In2Ga3P2Sb3 (R3m)

This crystal was built from In2Ga3P2As3 (R3m; itself made from GaAs by substitution) by replacing As by Sb.

We optimised the atoms and lattice with plane-wave r2SCAN in our DFT code, keeping the symmetry. For comparison we relaxed it with PBEsol (our DFT code).

Computing times, on virtual CPUs of a shared AMD EPYC server
Method | k-points | One run
r2SCAN (our DFT code) | 9×9×9 | 3 min on 2 CPUs
PBEsol (our DFT code) | 9×9×9 | 3.1 min on 1 CPU
TM (VASP) | 9×9×9 | not given
r2SCAN+D3(BJ) (our DFT code) | 9×9×9 | 2 min on 8 CPUs
HISS+SOC (our DFT code) | 5×5×5 | 3.2 min on 16 CPUs
HSE06 (our DFT code) | 9×9×9 | 98 s on 16 CPUs
One run is the wall time to compute the 10-atom cell from scratch, at fixed geometry with those k-points, plus any analysis of its bands, orbitals and charges, which differs between methods.

The formation energy's elemental references include orthorhombic P. For the thermal conductivity, force constants were fitted to randomly displaced supercells, with k-meshes of their own, for the phonons' Boltzmann equation with three-phonon, four-phonon and isotope scattering. The crystal is perfect, ordered and at its 0 K volume, and conduction and scattering by electrons are left out. With r2SCAN or PBEsol, half of about 90 measured crystals came within a fifth and nine in ten within a factor of 2, not counting the softest and most anharmonic, for which no value is given. Where a gap was too narrow for Born charges, long-range dipole forces are left out, which in tests changed a value by up to about 10%. A random alloy can conduct several times less than an ordered one, and tens of times less if its masses differ widely. A learned potential lacks long-range dipole forces, and is typically 10 to 25% from DFT.

data_In2Ga3P2Sb3
_symmetry_space_group_name_H-M 'R3m'
_symmetry_Int_Tables_number 160
_cell_length_a 4.27
_cell_length_b 4.27
_cell_length_c 52.577
_cell_angle_alpha 90
_cell_angle_beta 90
_cell_angle_gamma 120
loop_
_atom_site_label
_atom_site_fract_x
_atom_site_fract_y
_atom_site_fract_z
P1 0 0 0.1487
P2 0 0 0.3501
Ga1 0 0 0.0042
Ga2 0 0 0.603
Ga3 0 0 0.395
Sb1 0 0 0.9535
Sb2 0 0 0.5528
Sb3 0 0 0.7459
In1 0 0 0.197
In2 0 0 0.7997

Formation energy (eV/atom): r2SCAN gives −0.237, PBEsol gives −0.111
Volume per atom (Å³): r2SCAN gives 27.67, PBEsol gives 27.31
Mean lattice thermal conductivity at 300 K (W/(m K)): r2SCAN gives 10.5, PBEsol gives 7.5

It has no band gap in r2SCAN. It has none in HSE06 either.

At 0 K, r2SCAN finds no imaginary vibration at the zone centre.